Relaxed structures: Ag

The amount of Pd in Ag was varied, by putting it in place of one Ag atom in cells of 27, 16 and 8 atoms. In each cell the atoms and the lattice relaxed.

Ag (Fm-3m), relaxed in optB88-vdW (SIESTA):
{"group": "Fm-3m", "cell": {"a": 4.156}, "sites": [["Ag", "4a", 0, 0, 0]]}

Pd substituting for Ag in Ag (Fm-3m), 3.7% Pd, relaxed in r2SCAN (our DFT code):
{"group": "Fm-3m", "cell": {"a": 12.293}, "sites": [["Ag", "24e", 0, 0, 0.3335], ["Ag", "32f", 0.1667, 0.1667, 0.3333], ["Ag", "48h", 0, 0.1659, 0.1659], ["Pd", "4a", 0, 0, 0]]}

Pd substituting for Ag in Ag (Fm-3m), 3.7% Pd, relaxed in PBE (our DFT code):
{"group": "Fm-3m", "cell": {"a": 12.422}, "sites": [["Ag", "24e", 0, 0, 0.3335], ["Ag", "32f", 0.1667, 0.1667, 0.3333], ["Ag", "48h", 0, 0.1658, 0.1658], ["Pd", "4a", 0, 0, 0]]}

Pd substituting for Ag in Ag (Fm-3m), 3.7% Pd, relaxed in r2SCAN+SOC (our DFT code):
{"group": "Fm-3m", "cell": {"a": 12.286}, "sites": [["Ag", "24e", 0, 0, 0.3335], ["Ag", "32f", 0.1667, 0.1667, 0.3333], ["Ag", "48h", 0, 0.1658, 0.1658], ["Pd", "4a", 0, 0, 0]]}

Pd substituting for Ag in Ag (Fm-3m), 3.7% Pd, relaxed in optB88-vdW (SIESTA):
{"group": "Fm-3m", "cell": {"a": 12.445}, "sites": [["Ag", "24e", 0, 0, 0.3335], ["Ag", "32f", 0.1667, 0.1667, 0.3333], ["Ag", "48h", 0, 0.1658, 0.1658], ["Pd", "4a", 0, 0, 0]]}

Pd substituting for Ag in Ag (Fm-3m), 6.25% Pd, relaxed in r2SCAN (our DFT code):
{"group": "Im-3m", "cell": {"a": 8.179}, "sites": [["Ag", "6b", 0, 0, 0.5], ["Ag", "24h", 0, 0.2487, 0.2487], ["Pd", "2a", 0, 0, 0]]}

Pd substituting for Ag in Ag (Fm-3m), 6.25% Pd, relaxed in PBE (our DFT code):
{"group": "Im-3m", "cell": {"a": 8.264}, "sites": [["Ag", "6b", 0, 0, 0.5], ["Ag", "24h", 0, 0.2486, 0.2486], ["Pd", "2a", 0, 0, 0]]}

Pd substituting for Ag in Ag (Fm-3m), 6.25% Pd, relaxed in r2SCAN+SOC (our DFT code):
{"group": "Im-3m", "cell": {"a": 8.174}, "sites": [["Ag", "6b", 0, 0, 0.5], ["Ag", "24h", 0, 0.2487, 0.2487], ["Pd", "2a", 0, 0, 0]]}

Pd substituting for Ag in Ag (Fm-3m), 6.25% Pd, relaxed in optB88-vdW (SIESTA):
{"group": "Im-3m", "cell": {"a": 8.279}, "sites": [["Ag", "6b", 0, 0, 0.5], ["Ag", "24h", 0, 0.2485, 0.2485], ["Pd", "2a", 0, 0, 0]]}

Pd substituting for Ag in Ag (Fm-3m), 12.5% Pd, relaxed in r2SCAN (our DFT code):
{"group": "Fm-3m", "cell": {"a": 8.15}, "sites": [["Ag", "4b", 0, 0, 0.5], ["Ag", "24d", 0, 0.25, 0.25], ["Pd", "4a", 0, 0, 0]]}

Pd substituting for Ag in Ag (Fm-3m), 12.5% Pd, relaxed in PBE (our DFT code):
{"group": "Fm-3m", "cell": {"a": 8.233}, "sites": [["Ag", "4b", 0, 0, 0.5], ["Ag", "24d", 0, 0.25, 0.25], ["Pd", "4a", 0, 0, 0]]}

Pd substituting for Ag in Ag (Fm-3m), 12.5% Pd, relaxed in PBEsol (GPAW):
{"group": "Fm-3m", "cell": {"a": 8.051}, "sites": [["Ag", "4b", 0, 0, 0.5], ["Ag", "24d", 0, 0.25, 0.25], ["Pd", "4a", 0, 0, 0]]}

Pd substituting for Ag in Ag (Fm-3m), 12.5% Pd, relaxed in r2SCAN+SOC (our DFT code):
{"group": "Fm-3m", "cell": {"a": 8.146}, "sites": [["Ag", "4b", 0, 0, 0.5], ["Ag", "24d", 0, 0.25, 0.25], ["Pd", "4a", 0, 0, 0]]}

Pd substituting for Ag in Ag (Fm-3m), 12.5% Pd, relaxed in optB88-vdW (SIESTA):
{"group": "Fm-3m", "cell": {"a": 8.249}, "sites": [["Ag", "4b", 0, 0, 0.5], ["Ag", "24d", 0, 0.25, 0.25], ["Pd", "4a", 0, 0, 0]]}
